Relaxed structures: Ga2PAs

One point defect at a time was put into Ga2PAs: P-on-Ga antisite (next to 2 As and 2 P); P-on-Ga antisite (next to 4 P). The perfect cell has 32 atoms. Its lattice was held, and the atoms relaxed.

A neutral P-on-Ga antisite (next to 2 As and 2 P) in Ga2PAs (F-43m), 32-atom cell, relaxed in PBEsol (VASP):
32
Lattice="-3.9225 -3.9225 -5.5472 3.9225 3.9225 -5.5472 7.845 -7.845 0" pbc="T T T"
As 3.963 -3.969 -11.071
Ga 0.028 -1.901 -9.704
P 2.006 -5.885 -8.339
As 5.903 -5.886 -8.309
P 1.953 -1.958 -8.332
As 5.864 -1.959 -8.309
Ga 1.961 0 -6.996
Ga 5.866 -7.848 -6.923
Ga -1.961 -3.922 -6.875
Ga 1.967 -3.915 -6.94
Ga 5.884 -3.922 -6.873
Ga 9.8 -3.93 -6.94
P 0.007 -3.933 -5.556
P 3.919 -3.902 -5.555
P 7.848 -3.943 -5.555
As 3.882 -7.799 -5.523
As -0.006 -0.014 -5.534
As 3.928 0.014 -5.534
Ga 3.964 -9.847 -4.162
Ga -0.041 -5.843 -4.162
Ga 3.922 -5.789 -4.151
Ga 7.789 -5.848 -4.157
Ga 7.846 -2.056 -4.151
Ga -0.028 -2.021 -4.157
Ga 3.978 -1.997 -4.157
P 5.839 -5.882 -2.792
As 9.79 -5.885 -2.772
P -1.953 -1.964 -2.784
As 1.978 -1.96 -2.772
P 5.884 -3.922 -1.494
Ga 1.979 -3.919 -1.376
P 7.838 -7.834 -0.009

A neutral P-on-Ga antisite (next to 4 P) in Ga2PAs (F-43m), 32-atom cell, spin-polarized, relaxed in PBEsol (VASP):
{"group": "P-4m2", "cell": {"a": 7.845, "c": 11.094}, "sites": [["As", "4j", 0, 0.2495, 0.8736], ["As", "4k", 0.2507, 0.5, 0.6263], ["Ga", "1a", 0, 0, 0], ["Ga", "1b", 0.5, 0.5, 0], ["Ga", "1c", 0.5, 0.5, 0.5], ["Ga", "2g", 0, 0.5, 0.0037], ["Ga", "2g", 0, 0.5, 0.4981], ["Ga", "8l", 0.2441, 0.2563, 0.2501], ["P", "1d", 0, 0, 0.5], ["P", "4j", 0, 0.2548, 0.3767], ["P", "4k", 0.249, 0.5, 0.1242]]}
